Relaxed structures: AlP3

Films of AlP3 were cut with (0001), (11-20) or (10-11) faces. Each has the bulk's composition, and bare surfaces. The in-plane lattice was held at the bulk's, and all atoms relaxed.

AlP3 (R-3m), relaxed in PBEsol:
{"group": "R-3m", "cell": {"a": 7.091, "c": 9.108}, "sites": [["Al", "6c", 0, 0, 0.2377], ["P", "18h", 0.0198, 0.5099, 0.2269]]}

AlP3 (R-3m), relaxed in r2SCAN+rVV10:
{"group": "R-3m", "cell": {"a": 7.126, "c": 9.265}, "sites": [["Al", "6c", 0, 0, 0.2356], ["P", "18h", 0.0215, 0.5107, 0.2245]]}

The (0001) surface of AlP3 (R-3m), 9.1 Å film, relaxed in r2SCAN:
24
Lattice="7.1395 0 0 -3.5697 6.183 0 0 0 20.3664" pbc="T T F"
P 1.795 1.037 6.39
P 5.344 1.037 6.39
P 3.57 4.11 6.39
P 3.57 0.247 7.436
P 1.999 2.968 7.436
P 5.14 2.968 7.436
Al 0 0 7.659
Al 0 4.122 7.993
Al 3.57 2.061 9.166
P 0 1.992 9.712
P -1.845 5.187 9.712
P 1.845 5.187 9.712
P 1.725 0.996 10.654
P 5.415 0.996 10.654
P 3.57 4.191 10.654
Al 0 4.122 11.2
Al 3.57 2.061 12.373
Al 0 0 12.708
P -1.571 3.215 12.931
P 1.571 3.215 12.931
P 0 5.936 12.931
P 0 2.073 13.977
P -1.774 5.146 13.977
P 1.774 5.146 13.977

The (0001) surface of AlP3 (R-3m), 9.1 Å film, relaxed in PBEsol:
24
Lattice="7.0911 0 0 -3.5455 6.141 0 0 0 20.3664" pbc="T T F"
P 1.769 1.021 6.429
P 5.322 1.021 6.429
P 3.546 4.099 6.429
P 3.546 0.251 7.482
P 1.99 2.945 7.482
P 5.101 2.945 7.482
Al 0 0 7.759
Al 0 4.094 8.015
Al 3.546 2.047 9.212
P 0 1.975 9.687
P -1.835 5.153 9.687
P 1.835 5.153 9.687
P 1.711 0.988 10.679
P 5.38 0.988 10.679
P 3.546 4.166 10.679
Al 0 4.094 11.154
Al 3.546 2.047 12.351
Al 0 0 12.607
P -1.556 3.196 12.885
P 1.556 3.196 12.885
P 0 5.89 12.885
P 0 2.042 13.938
P -1.777 5.12 13.938
P 1.777 5.12 13.938

The (0001) surface of AlP3 (R-3m), 9.1 Å film, relaxed in r2SCAN+rVV10:
24
Lattice="7.1264 0 0 -3.5632 6.1716 0 0 0 20.3664" pbc="T T F"
P 1.788 1.032 6.396
P 5.338 1.032 6.396
P 3.563 4.107 6.396
P 3.563 0.247 7.442
P 1.995 2.963 7.442
P 5.131 2.963 7.442
Al 0 0 7.678
Al 0 4.114 7.997
Al 3.563 2.057 9.172
P 0 1.988 9.709
P -1.841 5.177 9.709
P 1.841 5.177 9.709
P 1.722 0.994 10.657
P 5.404 0.994 10.657
P 3.563 4.183 10.657
Al 0 4.114 11.194
Al 3.563 2.057 12.369
Al 0 0 12.689
P -1.568 3.209 12.925
P 1.568 3.209 12.925
P 0 5.925 12.925
P 0 2.065 13.971
P -1.775 5.139 13.971
P 1.775 5.139 13.971

The (11-20) surface of AlP3 (R-3m), 10.6 Å film, relaxed in r2SCAN:
24
Lattice="7.4545 -0.0546 0 -0.2708 5.1539 0 0 0 23.4262" pbc="T T F"
P -0.076 1.476 6.473
P 7.259 3.623 6.473
P 5.836 1.161 8.043
P 1.348 3.938 8.043
Al 1.555 1.223 8.319
Al 5.629 3.876 8.319
P 7.112 1.423 9.847
P 0.072 3.677 9.847
P 3.469 1.455 9.989
P 3.714 3.644 9.989
Al 5.543 1.171 11.713
P 2.098 1.26 11.713
P 5.086 3.839 11.713
Al 1.641 3.928 11.713
P 3.469 1.455 13.437
P 3.714 3.644 13.437
P 7.112 1.423 13.58
P 0.072 3.677 13.58
Al 1.555 1.223 15.108
Al 5.629 3.876 15.108
P 5.836 1.161 15.383
P 1.348 3.938 15.383
P -0.076 1.476 16.953
P 7.259 3.623 16.953

The (11-20) surface of AlP3 (R-3m), 10.6 Å film, relaxed in PBEsol:
24
Lattice="7.3234 0.0001 0 -0.2287 5.0918 0 0 0 23.4262" pbc="T T F"
P 7.232 1.433 6.48
P -0.138 3.659 6.48
P 5.713 1.214 8.082
P 1.382 3.878 8.082
Al 1.552 1.238 8.317
Al 5.543 3.854 8.317
P 7.013 1.434 9.888
P 0.082 3.657 9.888
P 3.437 1.442 9.987
P 3.658 3.65 9.987
Al 5.412 1.207 11.713
P 2.037 1.264 11.713
P 5.058 3.828 11.713
Al 1.682 3.885 11.713
P 3.437 1.442 13.439
P 3.658 3.65 13.439
P 7.013 1.434 13.539
P 0.082 3.657 13.539
Al 1.552 1.238 15.11
Al 5.543 3.854 15.11
P 5.713 1.214 15.344
P 1.382 3.878 15.344
P 7.232 1.433 16.946
P -0.138 3.659 16.946

The (11-20) surface of AlP3 (R-3m), 10.6 Å film, relaxed in r2SCAN+rVV10:
24
Lattice="7.4217 -0.0416 0 -0.2607 5.138 0 0 0 23.4262" pbc="T T F"
P 7.343 1.426 6.471
P -0.182 3.671 6.471
P 5.803 1.172 8.045
P 1.358 3.924 8.045
Al 1.559 1.228 8.313
Al 5.602 3.868 8.313
P 7.085 1.426 9.849
P 0.076 3.67 9.849
P 3.459 1.453 9.992
P 3.702 3.643 9.992
Al 5.518 1.18 11.713
P 2.083 1.259 11.713
P 5.078 3.837 11.713
Al 1.643 3.916 11.713
P 3.459 1.453 13.434
P 3.702 3.643 13.434
P 7.085 1.426 13.578
P 0.076 3.67 13.578
Al 1.559 1.228 15.113
Al 5.602 3.868 15.113
P 5.803 1.172 15.381
P 1.358 3.924 15.381
P 7.343 1.426 16.955
P -0.182 3.671 16.955

The (10-11) surface of AlP3 (R-3m), 10.2 Å film, relaxed in r2SCAN:
16
Lattice="5.1609 -0.0282 0 -0.1945 5.1573 0 0 0 20.7629" pbc="T T F"
P 3.746 1.342 6.621
P 1.563 1.199 6.706
P 3.818 3.529 6.706
Al 1.122 3.882 6.827
P 1.309 1.326 8.924
P 3.683 3.778 8.924
Al 4.013 1.083 9.077
P 1.507 3.51 9.199
P 3.794 1.296 11.564
Al 1.288 3.722 11.686
P 1.618 1.027 11.839
P 3.992 3.479 11.839
Al 4.179 0.923 13.936
P 1.483 1.277 14.057
P 1.555 3.463 14.142
P 3.738 3.606 14.057

The (10-11) surface of AlP3 (R-3m), 10.2 Å film, relaxed in PBEsol:
16
Lattice="5.097 0 0 -0.1643 5.0943 0 0 0 20.7629" pbc="T T F"
P 3.748 1.306 6.617
P 1.547 1.186 6.73
P 3.797 3.51 6.73
Al 1.161 3.811 6.84
P 1.316 1.291 8.958
P 3.685 3.737 8.958
Al 3.961 1.1 9.075
P 1.488 3.495 9.222
P 3.774 1.281 11.541
Al 1.3 3.676 11.688
P 1.576 1.039 11.805
P 3.945 3.485 11.805
Al 4.101 0.965 13.923
P 1.464 1.266 14.033
P 3.714 3.59 14.033
P 1.513 3.47 14.146

The (10-11) surface of AlP3 (R-3m), 10.2 Å film, relaxed in r2SCAN+rVV10:
16
Lattice="5.1446 -0.0215 0 -0.1873 5.1412 0 0 0 20.7629" pbc="T T F"
P 3.744 1.335 6.621
P 1.56 1.194 6.71
P 3.814 3.522 6.71
Al 1.132 3.863 6.826
P 1.31 1.319 8.93
P 3.681 3.768 8.93
Al 4 1.087 9.08
P 1.503 3.504 9.202
P 3.787 1.293 11.561
Al 1.29 3.711 11.683
P 1.609 1.029 11.833
P 3.98 3.478 11.833
Al 4.158 0.934 13.937
P 1.477 1.275 14.053
P 1.546 3.463 14.142
P 3.73 3.603 14.053
